MnPtCo2 (P4mm)

MnPtCo2 was derived from MnFeCo2 (Cmm2; itself made from Fe by substitution) by replacing Fe by Pt.

Method
We optimised the atoms and lattice with plane-wave PBE in VASP, keeping the symmetry. We then ran r2SCAN (GPAW) and all-electron LDA (FLEUR) on the result. For comparison we relaxed it with the machine-learned potential PET-OMat-S.

Computing times, on virtual CPUs of a shared server
Method | k-points | One run
PBE (VASP) | 16×16×2 | not given
LDA (FLEUR) | 16×16×2 | 19 min on 8 CPUs
r2SCAN (GPAW) | 16×16×2 | not given
PET-OMat-S | n/a | under 1 s on 1 CPU
One run is the wall time to compute the 8-atom cell from scratch, at fixed geometry with those k-points, plus any analysis of its bands, orbitals and charges, which differs between methods.

The cell's proportions changed by 69% as it relaxed. The density of states is a broadened average over interpolated bands, and can be 20% or more from the value at the Fermi level itself. The formation energy's elemental references include antiferromagnetic fcc Mn. Bulk MnPtCo2 was computed with parallel spins. At its relaxed geometry under PBE, one antiparallel start ends within 15 meV per magnetic atom, so the true order is left open.

Structure
The crystal is tetragonal (P4mm). Its primitive cell in fractional coordinates:
a, b, c = 2.765, 2.765, 13.298 Å; α, β, γ = 90°, 90°, 90°
Mn 0.5 0.5 0.5997
Mn 0.5 0.5 0.3746
Pt 0 0 0.0126
Pt 0 0 0.7403
Co 0.5 0.5 0.8781
Co 0 0 0.4842
Co 0 0 0.2592
Co 0.5 0.5 0.1513

Properties
Property | Method and value
Formation energy (eV/atom) | PBE gives −0.037, PET-OMat-S gives −0.063
Spin moment per atom (μB) | PBE gives 1.71, r2SCAN gives 1.89, LDA gives 1.58
Volume per atom (Å³) | PBE gives 12.70, PET-OMat-S gives 12.65
Bulk modulus (GPa) | PET-OMat-S gives 182
Density of states at E_F (states/eV per atom) | PBE gives 1.17, r2SCAN gives 0.68, LDA gives 1.36

It has no band gap in PBE, and the states at the Fermi level are mainly Co d and Mn d.

Stability
At 0 K, PET-OMat-S finds it unstable, with imaginary vibration in a supercell of 32 atoms (down to 53i cm⁻¹).